Relaxed structures: Sr3CuAg2As3

Biaxial strain was applied to Sr3CuAg2As3 in the (10-10) plane. Positive strain is tensile. Indices refer to the conventional cell of the ordered crystal (R32). On the hexagonal axes of the simpler crystal in which Ag and Cu aren't told apart, (10-10) is of the type {11-20}. The atoms and the rest of the lattice relaxed, so that the only stress is the imposed one.

Sr3CuAg2As3 (R32), relaxed in r2SCAN+rVV10:
{"group": "R32", "cell": {"a": 7.584, "c": 12.999}, "sites": [["Ag", "6c", 0, 0, 0.3346], ["As", "9d", 0, 0.3161, 0], ["Cu", "3a", 0, 0, 0], ["Sr", "9e", 0, 0.6643, 0.5]]}

Sr3CuAg2As3 (R32), relaxed in HSE12s:
{"group": "R32", "cell": {"a": 7.664, "c": 13.089}, "sites": [["Ag", "6c", 0, 0, 0.3347], ["As", "9d", 0, 0.318, 0], ["Cu", "3a", 0, 0, 0], ["Sr", "9e", 0, 0.6634, 0.5]]}

Sr3CuAg2As3 (R32), -1% biaxial strain in the (10-10) plane, relaxed in r2SCAN:
{"group": "C2", "cell": {"a": 9.709, "b": 7.541, "c": 6.184, "beta": 107.29}, "sites": [["Ag", "4c", 0.1657, 0.3325, 0.8354], ["As", "2b", 0, 0.1506, 0.5], ["As", "4c", 0.1578, 0.6761, 0.8156], ["Cu", "2b", 0, 0.8332, 0.5], ["Sr", "2a", 0, 0.9974, 0], ["Sr", "4c", 0.1676, 0.5009, 0.3365]]}

Sr3CuAg2As3 (R32), -1% biaxial strain in the (10-10) plane, relaxed in PBEsol:
{"group": "C2", "cell": {"a": 9.62, "b": 7.453, "c": 6.122, "beta": 107.42}, "sites": [["Ag", "4c", 0.1656, 0.3324, 0.8353], ["As", "2b", 0, 0.1514, 0.5], ["As", "4c", 0.1583, 0.6758, 0.8166], ["Cu", "2b", 0, 0.8329, 0.5], ["Sr", "2a", 0, 0.9976, 0], ["Sr", "4c", 0.1676, 0.5009, 0.3363]]}

Sr3CuAg2As3 (R32), -1% biaxial strain in the (10-10) plane, relaxed in r2SCAN+rVV10:
{"group": "C2", "cell": {"a": 9.642, "b": 7.508, "c": 6.147, "beta": 107.11}, "sites": [["Ag", "4c", 0.1657, 0.3324, 0.8353], ["As", "2b", 0, 0.1507, 0.5], ["As", "4c", 0.1579, 0.676, 0.8158], ["Cu", "2b", 0, 0.8331, 0.5], ["Sr", "2a", 0, 0.9978, 0], ["Sr", "4c", 0.1675, 0.5008, 0.3362]]}

Sr3CuAg2As3 (R32), -1% biaxial strain in the (10-10) plane, relaxed in HSE06:
{"group": "C2", "cell": {"a": 9.722, "b": 7.574, "c": 6.199, "beta": 107.1}, "sites": [["Ag", "4c", 0.1656, 0.3326, 0.8354], ["As", "2b", 0, 0.1523, 0.5], ["As", "4c", 0.1587, 0.6753, 0.8173], ["Cu", "2b", 0, 0.8333, 0.5], ["Sr", "2a", 0, 0.9967, 0], ["Sr", "4c", 0.1679, 0.501, 0.3371]]}

Sr3CuAg2As3 (R32), -1% biaxial strain in the (10-10) plane, relaxed in HSE12s:
{"group": "C2", "cell": {"a": 9.714, "b": 7.587, "c": 6.2, "beta": 106.95}, "sites": [["Ag", "4c", 0.1656, 0.3326, 0.8354], ["As", "2b", 0, 0.1527, 0.5], ["As", "4c", 0.1589, 0.6751, 0.8177], ["Cu", "2b", 0, 0.8334, 0.5], ["Sr", "2a", 0, 0.9966, 0], ["Sr", "4c", 0.1679, 0.5009, 0.3371]]}

Sr3CuAg2As3 (R32), -2% biaxial strain in the (10-10) plane, relaxed in r2SCAN:
{"group": "C2", "cell": {"a": 9.641, "b": 7.465, "c": 6.171, "beta": 106.49}, "sites": [["Ag", "4c", 0.1661, 0.3316, 0.8361], ["As", "2b", 0, 0.1518, 0.5], ["As", "4c", 0.1577, 0.6767, 0.8154], ["Cu", "2b", 0, 0.8329, 0.5], ["Sr", "2a", 0, 0.9976, 0], ["Sr", "4c", 0.1673, 0.5006, 0.337]]}

Sr3CuAg2As3 (R32), -2% biaxial strain in the (10-10) plane, relaxed in PBEsol:
{"group": "C2", "cell": {"a": 9.553, "b": 7.378, "c": 6.11, "beta": 106.62}, "sites": [["Ag", "4c", 0.166, 0.3315, 0.8358], ["As", "2b", 0, 0.1526, 0.5], ["As", "4c", 0.1582, 0.6765, 0.8164], ["Cu", "2b", 0, 0.8325, 0.5], ["Sr", "2a", 0, 0.9978, 0], ["Sr", "4c", 0.1673, 0.5007, 0.3367]]}

Sr3CuAg2As3 (R32), -2% biaxial strain in the (10-10) plane, relaxed in r2SCAN+rVV10:
{"group": "C2", "cell": {"a": 9.575, "b": 7.432, "c": 6.135, "beta": 106.31}, "sites": [["Ag", "4c", 0.1661, 0.3315, 0.836], ["As", "2b", 0, 0.1519, 0.5], ["As", "4c", 0.1578, 0.6766, 0.8156], ["Cu", "2b", 0, 0.8327, 0.5], ["Sr", "2a", 0, 0.998, 0], ["Sr", "4c", 0.1672, 0.5006, 0.3366]]}

Sr3CuAg2As3 (R32), -2% biaxial strain in the (10-10) plane, relaxed in HSE06:
{"group": "C2", "cell": {"a": 9.653, "b": 7.498, "c": 6.185, "beta": 106.32}, "sites": [["Ag", "4c", 0.166, 0.3318, 0.8359], ["As", "2b", 0, 0.1535, 0.5], ["As", "4c", 0.1586, 0.676, 0.8171], ["Cu", "2b", 0, 0.8332, 0.5], ["Sr", "2a", 0, 0.9967, 0], ["Sr", "4c", 0.1676, 0.5005, 0.3375]]}

Sr3CuAg2As3 (R32), -2% biaxial strain in the (10-10) plane, relaxed in HSE12s:
{"group": "C2", "cell": {"a": 9.645, "b": 7.51, "c": 6.186, "beta": 106.17}, "sites": [["Ag", "4c", 0.166, 0.3318, 0.8359], ["As", "2b", 0, 0.154, 0.5], ["As", "4c", 0.1589, 0.6758, 0.8174], ["Cu", "2b", 0, 0.8333, 0.5], ["Sr", "2a", 0, 0.9966, 0], ["Sr", "4c", 0.1676, 0.5004, 0.3375]]}

Sr3CuAg2As3 (R32), -3% biaxial strain in the (10-10) plane, relaxed in r2SCAN:
{"group": "C2", "cell": {"a": 9.573, "b": 7.389, "c": 6.159, "beta": 105.69}, "sites": [["Ag", "4c", 0.1665, 0.3307, 0.8367], ["As", "2b", 0, 0.1529, 0.5], ["As", "4c", 0.1575, 0.6773, 0.8152], ["Cu", "2b", 0, 0.8325, 0.5], ["Sr", "2a", 0, 0.9979, 0], ["Sr", "4c", 0.167, 0.5004, 0.3374]]}

Sr3CuAg2As3 (R32), -3% biaxial strain in the (10-10) plane, relaxed in PBEsol:
{"group": "C2", "cell": {"a": 9.487, "b": 7.303, "c": 6.098, "beta": 105.8}, "sites": [["Ag", "4c", 0.1664, 0.3306, 0.8363], ["As", "2b", 0, 0.1536, 0.5], ["As", "4c", 0.1581, 0.6771, 0.8163], ["Cu", "2b", 0, 0.8319, 0.5], ["Sr", "2a", 0, 0.9981, 0], ["Sr", "4c", 0.1669, 0.5005, 0.3371]]}

Sr3CuAg2As3 (R32), -3% biaxial strain in the (10-10) plane, relaxed in r2SCAN+rVV10:
{"group": "C2", "cell": {"a": 9.508, "b": 7.356, "c": 6.123, "beta": 105.5}, "sites": [["Ag", "4c", 0.1665, 0.3305, 0.8366], ["As", "2b", 0, 0.153, 0.5], ["As", "4c", 0.1576, 0.6772, 0.8155], ["Cu", "2b", 0, 0.8323, 0.5], ["Sr", "2a", 0, 0.9983, 0], ["Sr", "4c", 0.1669, 0.5005, 0.337]]}

Sr3CuAg2As3 (R32), -3% biaxial strain in the (10-10) plane, relaxed in HSE06:
{"group": "C2", "cell": {"a": 9.585, "b": 7.421, "c": 6.172, "beta": 105.53}, "sites": [["Ag", "4c", 0.1664, 0.331, 0.8365], ["As", "2b", 0, 0.1546, 0.5], ["As", "4c", 0.1585, 0.6767, 0.8169], ["Cu", "2b", 0, 0.8329, 0.5], ["Sr", "2a", 0, 0.9969, 0], ["Sr", "4c", 0.1672, 0.5001, 0.3379]]}

Sr3CuAg2As3 (R32), -3% biaxial strain in the (10-10) plane, relaxed in HSE12s:
{"group": "C2", "cell": {"a": 9.578, "b": 7.434, "c": 6.173, "beta": 105.38}, "sites": [["Ag", "4c", 0.1664, 0.331, 0.8365], ["As", "2b", 0, 0.1551, 0.5], ["As", "4c", 0.1587, 0.6765, 0.8173], ["Cu", "2b", 0, 0.833, 0.5], ["Sr", "2a", 0, 0.9968, 0], ["Sr", "4c", 0.1672, 0.5, 0.3379]]}

Sr3CuAg2As3 (R32), -3% biaxial strain in the (10-10) plane, other dimensions held, relaxed in r2SCAN:
{"group": "C2", "cell": {"a": 9.545, "b": 7.389, "c": 6.106, "beta": 106.49}, "sites": [["Ag", "4c", 0.1661, 0.3314, 0.836], ["As", "2b", 0, 0.152, 0.5], ["As", "4c", 0.1578, 0.6766, 0.8157], ["Cu", "2b", 0, 0.8327, 0.5], ["Sr", "2a", 0, 0.9981, 0], ["Sr", "4c", 0.1672, 0.5007, 0.3365]]}

Sr3CuAg2As3 (R32), -3% biaxial strain in the (10-10) plane, other dimensions held, relaxed in PBEsol:
{"group": "C2", "cell": {"a": 9.456, "b": 7.303, "c": 6.044, "beta": 106.64}, "sites": [["Ag", "4c", 0.1659, 0.3314, 0.8358], ["As", "2b", 0, 0.1527, 0.5], ["As", "4c", 0.1583, 0.6763, 0.8167], ["Cu", "2b", 0, 0.8323, 0.5], ["Sr", "2a", 0, 0.9981, 0], ["Sr", "4c", 0.1672, 0.5008, 0.3364]]}

Sr3CuAg2As3 (R32), -3% biaxial strain in the (10-10) plane, other dimensions held, relaxed in r2SCAN+rVV10:
{"group": "C2", "cell": {"a": 9.478, "b": 7.356, "c": 6.069, "beta": 106.32}, "sites": [["Ag", "4c", 0.1662, 0.3313, 0.8358], ["As", "2b", 0, 0.1521, 0.5], ["As", "4c", 0.1579, 0.6765, 0.816], ["Cu", "2b", 0, 0.8325, 0.5], ["Sr", "2a", 0, 0.9985, 0], ["Sr", "4c", 0.167, 0.5006, 0.3362]]}

Sr3CuAg2As3 (R32), -3% biaxial strain in the (10-10) plane, other dimensions held, relaxed in HSE06:
{"group": "C2", "cell": {"a": 9.558, "b": 7.421, "c": 6.122, "beta": 106.29}, "sites": [["Ag", "4c", 0.1659, 0.3316, 0.836], ["As", "2b", 0, 0.1536, 0.5], ["As", "4c", 0.1587, 0.6759, 0.8173], ["Cu", "2b", 0, 0.8329, 0.5], ["Sr", "2a", 0, 0.9971, 0], ["Sr", "4c", 0.1675, 0.5006, 0.3372]]}

Sr3CuAg2As3 (R32), -3% biaxial strain in the (10-10) plane, other dimensions held, relaxed in HSE12s:
{"group": "C2", "cell": {"a": 9.551, "b": 7.434, "c": 6.123, "beta": 106.13}, "sites": [["Ag", "4c", 0.1659, 0.3316, 0.8361], ["As", "2b", 0, 0.154, 0.5], ["As", "4c", 0.1589, 0.6758, 0.8176], ["Cu", "2b", 0, 0.833, 0.5], ["Sr", "2a", 0, 0.9971, 0], ["Sr", "4c", 0.1675, 0.5006, 0.3372]]}
